Crystal record: CoNi3Au2Sn8 (Pm)

CoNi3Au2Sn8 was modelled from Pd2AuSn4 (R-3m) by replacing 25% of the Pd by Ag in an ordered pattern, then replacing Ag by Co, then replacing Pd by Ni.

We optimised the atoms and lattice with plane-wave r2SCAN in our DFT code, keeping the symmetry. We then ran the hybrid HSE06 (our DFT code) on the result. For comparison we relaxed it with PBEsol (our DFT code) and the machine-learned potential PET-OMat-S.

Computing times, on virtual CPUs of a shared AMD EPYC server
Method | k-points | One run
r2SCAN (our DFT code) | 7×4×4 | 2.1 min on 2 CPUs
r2SCAN (VASP) | 7×4×4 | not given
PBEsol (our DFT code) | 7×4×4 | 2.4 min on 1 CPU
r2SCAN+rVV10 (our DFT code) | 7×4×4 | 1.7 min on 2 CPUs
HSE06 (our DFT code) | 7×4×4 | 2.3 min on 8 CPUs
PET-OMat-S | n/a | under 1 s on 1 CPU
One run is the wall time to compute the 14-atom cell from scratch, at fixed geometry with those k-points, plus any analysis of its bands, orbitals and charges, which differs between methods.

The properties listed below are for a state with no moment on Co or Ni. HSE06 tends to make a metal's bands too wide and its moments too large, so a GGA is often nearer to measurement. The density of states is a broadened average over interpolated bands, and can be 20% or more from the value at the Fermi level itself.

The crystal is monoclinic (Pm). Its primitive cell in POSCAR format:
CoNi3Au2Sn8
1.0
2.1073 3.65 0
6.3292 -3.6542 0.0063
2.1028 -1.214 -8.8933
Co Ni Sn Au
1 3 8 2
Direct
0.5 0.6012 0.7016
0 0.0999 0.7018
0.5 0.3986 0.2983
0 0.9006 0.2971
0.5 0.6992 0.4014
0 0.1985 0.4013
0.5 0.3021 0.6024
0 0.7973 0.6019
0 0.3955 0.8279
0.5 0.8877 0.8286
0 0.6107 0.1696
0.5 0.1082 0.1692
0 0.002 0.9978
0.5 0.4986 0.0012

Method | Formation energy (eV/atom) | Volume per atom (Å³) | Bulk modulus (GPa) | Density of states within 0.4 eV of E_F (states/eV per atom)
r2SCAN | −0.147 | 19.57 | n/a | 0.35
HSE06 | n/a | n/a | n/a | 0.28
PBEsol | −0.251 | 19.28 | n/a | 0.39
PET-OMat-S | −0.197 | 20.20 | 85 | n/a

It has no band gap in r2SCAN. It has none in HSE06 either.

At 0 K, PET-OMat-S finds no imaginary vibration in a supercell of 28 atoms.